Computed properties of Ti3Ir3SiGe2 (P-62m)

Ti3Ir3SiGe2 was built from TiIrGe (P-62m) by replacing 33.3% of the Ge by Si in an ordered pattern.

Method
VASP relaxed the cell in r2SCAN, with PBE PAW potentials (Si, Ti_sv, Ge_d, Ir), a 500 eV cutoff, Gaussian smearing of 0.1 eV. That geometry also served for AM05 (VASP). A copy was also relaxed with PBEsol (GPAW) and the machine-learned potential PET-MAD-S 1.6.

Computing times, on virtual CPUs of a shared Intel Xeon server
Method | k-points | One run
r2SCAN (VASP) | 6×6×8 | not given
PBEsol (GPAW) | 6×6×8 | 2.6 min on 2 CPUs
AM05 (VASP) | 6×6×8 | not given
MS-PBEl (VASP) | 6×6×8 | not given
PET-MAD-S 1.6 | n/a | under 1 s on 1 CPU
PBEsol+DMFT (w2dynamics) | 10×8×8 | not given
One run is the wall time to compute the 9-atom cell from scratch, at fixed geometry with those k-points, plus any analysis of its bands, orbitals and charges, which differs between methods. DMFT's k-points and times are for primitive cells, which can have fewer atoms, and one run covers its bands and all the iterations of its loop.

The density of states is a broadened average over interpolated bands, and can be 20% or more from the value at the Fermi level itself.

Structure
The crystal is hexagonal (P-62m). Its primitive cell in extended XYZ format, in Å:
9
Lattice="6.407 0 0 -3.2035 5.5486 0 0 0 3.7776" pbc="T T T"
Ti 2.693 0 0
Ti 1.857 3.217 0
Ti -1.346 2.332 0
Si 0 0 0
Ge 0 3.699 1.889
Ge 3.204 1.85 1.889
Ir 4.831 0 1.889
Ir 0.788 1.365 1.889
Ir -2.415 4.184 1.889

Properties
Formation energy (eV/atom): r2SCAN gives −0.894, PBEsol gives −0.849, PET-MAD-S 1.6 gives −0.904
Volume per atom (Å³): r2SCAN gives 14.92, PBEsol gives 14.70, PET-MAD-S 1.6 gives 14.83
Bulk modulus (GPa): PET-MAD-S 1.6 gives 178
Density of states within 0.4 eV of E_F (states/eV per atom): r2SCAN gives 0.63, PBEsol gives 0.69, AM05 gives 0.71

It has no band gap in r2SCAN, and the states at the Fermi level are mainly Ti d and Ir d. Dynamical mean-field theory (PBEsol+DMFT in w2dynamics; U = 3.7 eV and J = 0.57 eV on Ti d) describes the paramagnet at 600 K. Such results depend on U and J. The paramagnet is a Fermi liquid. It has a mass enhancement of 1.1 and no large unscreened d moment.

Stability
At 0 K, PET-MAD-S 1.6 finds a vibration that is very soft or unstable.